Relaxed structures from a DFT study of Ge on Ga's site in GaN (P63mc)

They can include metastable forms, forms that only their symmetry keeps from distorting, and reference structures, such as a clean host or a free molecule. Many lattices were held, and may come from another functional.

A supercell with the defect (35 Ga, 1 Ge and 36 N atoms, charge +1), relaxed in r2SCAN:
72
Lattice="9.567 0 0 4.7835 8.2853 0 0 0 10.3854" pbc="T T T"
Ga 3.207 1.858 0.009
Ga 6.366 1.858 0.009
Ga 4.786 4.605 0.003
Ga 7.955 4.611 0.009
Ga 11.184 4.611 0.009
Ga 6.376 7.347 0.009
Ga 12.763 7.347 0.009
Ga 9.57 7.367 0.009
N 9.564 1.839 1.896
N 3.187 1.84 1.955
N 6.375 1.84 1.955
N 4.781 4.601 1.956
N 7.968 4.6 1.955
N 11.16 4.6 1.955
N 6.374 7.361 1.955
N 9.564 7.362 1.96
N 12.754 7.361 1.955
Ga 1.611 0.908 2.597
Ga 4.781 0.916 2.603
Ga 7.951 0.908 2.597
Ga 3.19 3.682 2.605
Ga 6.372 3.682 2.605
Ga 9.564 3.702 2.597
Ga 4.781 6.438 2.605
Ga 7.972 6.443 2.604
Ga 11.157 6.443 2.604
N 1.593 0.925 4.543
N 7.979 0.925 4.543
N 9.57 3.68 4.543
N 4.786 0.924 4.556
N 3.191 3.684 4.557
N 6.381 3.684 4.557
N 4.786 6.447 4.556
N 7.975 6.446 4.556
N 11.165 6.446 4.556
Ga 3.192 1.845 5.191
Ga 6.38 1.845 5.191
Ga 9.57 1.843 5.183
Ga 4.786 4.605 5.194
Ga 7.974 4.605 5.191
Ga 11.165 4.605 5.191
Ga 6.38 7.366 5.191
Ga 9.57 7.367 5.193
Ga 12.759 7.366 5.191
N 9.564 1.838 7.143
N 4.781 4.6 7.15
N 9.564 7.362 7.149
N 3.184 1.837 7.154
N 6.378 1.837 7.154
N 7.973 4.599 7.154
N 11.156 4.599 7.154
N 6.376 7.365 7.154
N 12.753 7.365 7.154
Ga 1.589 0.92 7.763
Ga 4.781 0.915 7.783
Ga 7.972 0.92 7.763
Ga 3.188 3.681 7.784
Ga 6.373 3.681 7.784
Ga 9.564 3.677 7.763
Ga 4.781 6.44 7.784
Ga 7.973 6.444 7.782
Ga 11.156 6.444 7.782
N 4.786 0.921 9.744
N 3.192 3.685 9.743
N 6.381 3.685 9.743
N 4.786 6.446 9.743
N 7.977 6.447 9.744
N 11.162 6.448 9.744
N 1.552 0.949 9.761
N 8.021 0.949 9.761
N 9.57 3.632 9.761
Ge 9.57 1.844 10.384

A supercell with the defect (95 Ga, 1 Ge and 96 N atoms, charge +1), relaxed in r2SCAN:
192
Lattice="12.756 0 0 6.378 11.047 0 0 0 15.5782" pbc="T T T"
Ga 6.379 1.842 -0.001
Ga 3.206 1.856 0.008
Ga 9.552 1.856 0.008
Ga 4.789 4.606 0.001
Ga 7.968 4.607 0.001
Ga 11.141 4.61 0.008
Ga 14.371 4.61 0.008
Ga 6.379 7.359 0.001
Ga 9.567 7.365 0
Ga 12.757 7.368 0.004
Ga 15.946 7.365 -0.001
Ga 7.969 10.106 0.008
Ga 11.165 10.126 0.004
Ga 14.349 10.126 0.004
Ga 17.545 10.106 0.008
N 12.756 1.841 1.896
N 3.188 1.842 1.955
N 6.377 1.841 1.954
N 9.567 1.842 1.955
N 4.783 4.602 1.955
N 7.972 4.602 1.955
N 11.16 4.601 1.955
N 14.351 4.601 1.955
N 6.377 7.364 1.955
N 9.566 7.364 1.954
N 12.755 7.364 1.957
N 15.944 7.364 1.954
N 7.97 10.125 1.955
N 11.161 10.126 1.957
N 14.35 10.126 1.957
N 17.541 10.125 1.955
Ga 1.613 0.909 2.599
Ga 4.788 0.918 2.601
Ga 7.967 0.918 2.601
Ga 11.142 0.909 2.599
Ga 3.194 3.685 2.604
Ga 6.377 3.682 2.6
Ga 9.561 3.685 2.604
Ga 12.755 3.704 2.599
Ga 4.783 6.443 2.6
Ga 7.972 6.443 2.6
Ga 11.16 6.449 2.601
Ga 14.351 6.449 2.601
Ga 6.378 9.199 2.604
Ga 9.571 9.202 2.601
Ga 12.756 9.205 2.601
Ga 15.94 9.202 2.601
N 1.59 0.924 4.542
N 11.168 0.924 4.542
N 12.757 3.677 4.542
N 4.783 0.921 4.553
N 7.974 0.922 4.553
N 3.19 3.683 4.553
N 6.379 3.683 4.553
N 9.568 3.683 4.553
N 4.784 6.445 4.553
N 7.974 6.445 4.553
N 11.163 6.444 4.553
N 14.351 6.444 4.553
N 6.379 9.206 4.554
N 9.567 9.207 4.553
N 12.757 9.207 4.554
N 15.947 9.207 4.553
Ga 3.191 1.843 5.195
Ga 6.379 1.843 5.196
Ga 9.567 1.843 5.195
Ga 12.757 1.842 5.2
Ga 4.786 4.604 5.196
Ga 7.972 4.604 5.196
Ga 11.161 4.604 5.195
Ga 14.353 4.604 5.195
Ga 6.379 7.364 5.196
Ga 9.567 7.365 5.196
Ga 12.757 7.366 5.196
Ga 15.946 7.365 5.196
Ga 7.973 10.126 5.195
Ga 11.163 10.127 5.196
Ga 14.351 10.127 5.196
Ga 17.541 10.126 5.195
N 3.187 1.84 7.149
N 9.568 1.84 7.149
N 11.162 4.602 7.149
N 14.349 4.602 7.148
N 7.972 10.127 7.149
N 17.539 10.127 7.149
N 6.377 1.84 7.15
N 12.755 1.841 7.151
N 4.782 4.602 7.151
N 7.972 4.602 7.151
N 6.377 7.365 7.151
N 9.566 7.364 7.15
N 12.755 7.364 7.151
N 15.944 7.364 7.15
N 11.16 10.126 7.151
N 14.35 10.126 7.151
Ga 1.595 0.919 7.79
Ga 4.783 0.92 7.789
Ga 7.972 0.92 7.789
Ga 11.159 0.919 7.79
Ga 3.188 3.682 7.789
Ga 6.377 3.682 7.79
Ga 9.566 3.682 7.789
Ga 12.755 3.684 7.79
Ga 4.783 6.444 7.79
Ga 7.972 6.444 7.79
Ga 11.161 6.444 7.789
Ga 14.35 6.444 7.789
Ga 6.377 9.205 7.789
Ga 9.567 9.205 7.789
Ga 12.755 9.205 7.789
Ga 15.944 9.205 7.789
N 1.596 0.921 9.748
N 4.784 0.922 9.747
N 7.974 0.922 9.747
N 11.161 0.921 9.748
N 3.189 3.683 9.748
N 6.379 3.683 9.747
N 9.568 3.683 9.748
N 12.757 3.684 9.748
N 4.784 6.445 9.747
N 7.973 6.445 9.747
N 11.162 6.444 9.747
N 14.351 6.444 9.747
N 6.379 9.207 9.748
N 9.567 9.207 9.747
N 12.757 9.207 9.746
N 15.946 9.207 9.747
Ga 3.192 1.842 10.383
Ga 6.379 1.842 10.383
Ga 9.566 1.842 10.383
Ga 12.757 1.842 10.37
Ga 4.785 4.604 10.382
Ga 7.972 4.604 10.382
Ga 11.161 4.605 10.382
Ga 14.352 4.605 10.383
Ga 6.379 7.364 10.382
Ga 9.567 7.365 10.383
Ga 12.757 7.366 10.383
Ga 15.946 7.365 10.383
Ga 7.974 10.125 10.383
Ga 11.163 10.127 10.382
Ga 14.351 10.127 10.382
Ga 17.54 10.125 10.383
N 3.186 1.839 12.349
N 6.377 1.84 12.343
N 9.569 1.84 12.349
N 12.755 1.84 12.337
N 4.782 4.602 12.341
N 7.972 4.602 12.341
N 11.162 4.601 12.348
N 14.347 4.601 12.348
N 6.377 7.364 12.341
N 9.566 7.364 12.343
N 12.755 7.364 12.342
N 15.944 7.364 12.343
N 7.971 10.128 12.348
N 11.161 10.126 12.342
N 14.349 10.126 12.341
N 17.539 10.128 12.348
Ga 1.592 0.921 12.953
Ga 4.785 0.917 12.977
Ga 7.969 0.918 12.977
Ga 11.163 0.921 12.953
Ga 3.192 3.684 12.977
Ga 6.377 3.682 12.979
Ga 9.562 3.684 12.977
Ga 12.755 3.679 12.953
Ga 4.783 6.443 12.978
Ga 7.971 6.443 12.978
Ga 11.162 6.447 12.977
Ga 14.349 6.447 12.977
Ga 6.377 9.201 12.977
Ga 9.57 9.204 12.977
Ga 12.755 9.205 12.978
Ga 15.941 9.204 12.977
N 4.775 0.92 14.937
N 7.983 0.92 14.937
N 3.189 3.683 14.936
N 6.379 3.681 14.936
N 9.567 3.683 14.936
N 4.783 6.445 14.936
N 7.975 6.445 14.936
N 11.168 6.437 14.937
N 14.346 6.437 14.937
N 6.379 9.206 14.936
N 9.564 9.215 14.937
N 12.757 9.206 14.937
N 15.949 9.215 14.937
N 1.548 0.948 14.953
N 11.209 0.948 14.953
N 12.756 3.628 14.953
Ge 12.757 1.842 15.575

A supercell with the defect (35 Ga, 1 Ge and 36 N atoms, charge +1), relaxed in HSE06 with r2SCAN's correction to the forces for the k-mesh:
72
Lattice="9.5511 0 0 4.7755 8.2715 0 0 0 10.3603" pbc="T T T"
Ga 3.201 1.855 0.009
Ga 6.354 1.855 0.008
Ga 4.778 4.597 0.002
Ga 7.941 4.603 0.008
Ga 11.166 4.603 0.008
Ga 6.364 7.334 0.009
Ga 12.743 7.334 0.008
Ga 9.553 7.355 0.008
N 9.548 1.835 1.89
N 3.181 1.837 1.951
N 6.364 1.837 1.951
N 4.773 4.593 1.952
N 7.955 4.592 1.951
N 11.142 4.592 1.951
N 6.364 7.349 1.951
N 9.548 7.35 1.955
N 12.733 7.349 1.951
Ga 1.609 0.906 2.589
Ga 4.773 0.915 2.596
Ga 7.938 0.906 2.589
Ga 3.185 3.676 2.598
Ga 6.362 3.676 2.598
Ga 9.549 3.696 2.589
Ga 4.773 6.427 2.598
Ga 7.959 6.432 2.596
Ga 11.138 6.432 2.596
N 1.591 0.924 4.532
N 4.778 0.922 4.545
N 7.966 0.924 4.532
N 3.186 3.678 4.546
N 6.371 3.678 4.546
N 9.554 3.674 4.532
N 4.778 6.436 4.546
N 7.961 6.435 4.545
N 11.146 6.435 4.545
Ga 3.187 1.841 5.178
Ga 6.369 1.841 5.178
Ga 9.553 1.84 5.17
Ga 4.778 4.597 5.18
Ga 7.96 4.597 5.178
Ga 11.147 4.597 5.178
Ga 6.369 7.353 5.178
Ga 9.554 7.355 5.18
Ga 12.738 7.353 5.178
N 3.178 1.834 7.138
N 6.368 1.834 7.138
N 9.548 1.836 7.127
N 4.773 4.593 7.134
N 7.96 4.591 7.138
N 11.137 4.591 7.138
N 6.365 7.354 7.138
N 9.549 7.35 7.133
N 12.732 7.354 7.138
Ga 1.587 0.919 7.744
Ga 7.96 0.919 7.744
Ga 9.549 3.671 7.744
Ga 4.773 0.914 7.763
Ga 3.183 3.675 7.764
Ga 6.363 3.675 7.764
Ga 4.773 6.429 7.764
Ga 7.96 6.433 7.763
Ga 11.138 6.433 7.763
N 1.547 0.949 9.74
N 4.778 0.92 9.721
N 8.009 0.949 9.74
N 9.554 3.624 9.74
N 3.186 3.678 9.72
N 6.37 3.678 9.72
N 4.778 6.436 9.72
N 7.964 6.437 9.722
N 11.144 6.437 9.722
Ge 9.553 1.84 10.358

A supercell with the defect (35 Ga, 1 Ge and 36 N atoms, charge +1), relaxed in PBEsol with r2SCAN's correction to the forces for the k-mesh:
72
Lattice="9.5416 0 0 4.7708 8.2633 0 0 0 10.3637" pbc="T T T"
Ga 3.2 1.853 0.01
Ga 6.347 1.853 0.01
Ga 4.773 4.593 0.003
Ga 7.933 4.601 0.01
Ga 11.155 4.601 0.01
Ga 6.36 7.326 0.01
Ga 9.544 7.348 0.009
Ga 12.729 7.326 0.01
N 9.539 1.833 1.903
N 3.178 1.835 1.951
N 6.358 1.835 1.951
N 4.768 4.588 1.952
N 7.947 4.588 1.951
N 11.13 4.588 1.951
N 6.357 7.341 1.951
N 9.539 7.342 1.955
N 12.72 7.341 1.951
Ga 1.607 0.904 2.594
Ga 4.768 0.913 2.598
Ga 7.929 0.904 2.593
Ga 3.181 3.672 2.6
Ga 6.355 3.672 2.6
Ga 9.539 3.693 2.594
Ga 4.768 6.421 2.6
Ga 7.951 6.426 2.598
Ga 11.127 6.426 2.598
N 1.59 0.923 4.534
N 4.774 0.921 4.546
N 7.958 0.923 4.534
N 3.183 3.675 4.546
N 6.365 3.675 4.546
N 9.545 3.671 4.535
N 4.774 6.43 4.546
N 7.954 6.429 4.546
N 11.136 6.429 4.545
Ga 3.184 1.84 5.181
Ga 6.363 1.84 5.181
Ga 9.544 1.839 5.174
Ga 4.774 4.593 5.183
Ga 7.952 4.594 5.181
Ga 11.136 4.594 5.181
Ga 6.363 7.346 5.181
Ga 9.544 7.348 5.182
Ga 12.726 7.346 5.181
N 3.176 1.832 7.138
N 6.36 1.832 7.138
N 9.539 1.833 7.13
N 4.768 4.588 7.134
N 7.951 4.587 7.138
N 11.127 4.587 7.138
N 6.358 7.345 7.138
N 9.539 7.342 7.134
N 12.719 7.345 7.138
Ga 1.586 0.916 7.746
Ga 7.95 0.916 7.747
Ga 9.539 3.669 7.746
Ga 4.768 0.913 7.766
Ga 3.18 3.671 7.768
Ga 6.356 3.672 7.768
Ga 4.768 6.422 7.768
Ga 7.951 6.426 7.766
Ga 11.126 6.426 7.766
N 1.557 0.941 9.737
N 4.774 0.918 9.722
N 7.991 0.941 9.737
N 9.544 3.634 9.737
N 3.184 3.675 9.722
N 6.364 3.675 9.722
N 4.774 6.429 9.721
N 7.957 6.431 9.722
N 11.133 6.431 9.723
Ge 9.545 1.839 10.362
